Crystal record: W4MoS6Te4 (Cm)

The starting structure is that of WS2 (R3m), with 2/5 of the S replaced by Te and 1/5 of the W replaced by Mo in one ordered arrangement.

How was it computed?
The geometry is from r2SCAN+D3(BJ) (our DFT code, 500 eV cutoff) under symmetry constraints. Single-point runs followed with the hybrid HSE06+D3(BJ) (our DFT code). Values from rVV10 (our DFT code) follow a separate relaxation.

Computing times, on virtual CPUs of a shared AMD EPYC server
Method | k-points | One run
r2SCAN+D3(BJ) (our DFT code) | 7×7×7 | 2.4 min on 4 CPUs
r2SCAN+D3(BJ) (VASP) | 7×7×7 | not given
rVV10 (our DFT code) | 7×7×7 | 1.8 min on 4 CPUs
MS0 (VASP) | 7×7×7 | not given
r2SCAN+D3(BJ)-ATM (our DFT code) | 7×7×7 | 90 s on 4 CPUs
HSE06+D3(BJ) (our DFT code) | 5×5×5 | 2.6 min on 8 CPUs
HISS+SOC (our DFT code) | 5×5×5 | 16 min on 16 CPUs
One run is the wall time to compute the 15-atom cell from scratch, at fixed geometry with those k-points, plus any analysis of its bands, orbitals and charges, which differs between methods. Semilocal runs correct the energies, forces and stresses of HSE06+D3(BJ) (our DFT code) and HISS+SOC (our DFT code) for a coarse k-mesh, and a single run's time leaves them out.

Spin-orbit coupling is left out of the properties listed below, though the crystal holds Te and W. The formation energy's elemental references include the S8 molecule. The HSE06+D3(BJ) k-mesh is coarse, which can put its gap about 0.05 eV off.

Where are the atoms?
The crystal is monoclinic (Cm). Its primitive cell in extended XYZ format, in Å:
15
Lattice="0 -3.3097 0 -6.8349 1.6548 -0.0355 -2.0924 1.6548 -14.104" pbc="T T T"
S -6.754 1.655 -9.664
S -2.926 0 -9.051
S -2.363 -1.655 -6.338
S -2.017 0 -3.596
S -5.593 0 -1.156
S -1.819 -1.655 -0.818
Mo -1.763 0 -11.164
Te -6.982 0 -12.567
Te -3.754 1.655 -11.91
Te -5.858 0 -6.972
Te -5.453 -1.655 -3.977
W -8.089 0 -8.51
W -7.581 1.655 -5.675
W -0.446 -1.655 -2.801
W -0.193 0 -0.102

What does the calculation predict?
Property | r2SCAN+D3(BJ) | HSE06+D3(BJ) | rVV10
Band gap (eV) | 0.93 | 1.27 | 0.74
Formation energy (eV/atom) | −0.629 | n/a | −0.526
Volume per atom (Å³) | 21.25 | n/a | 22.04
Bulk modulus (GPa) | n/a | n/a | 46

In r2SCAN+D3(BJ) the gap is indirect; the conduction edge is mainly W d and Mo d.

What is known of its stability?
At 0 K, the machine-learned potential PET-MAD-S 1.6+D3(BJ) finds no imaginary vibration in a supercell of 60 atoms.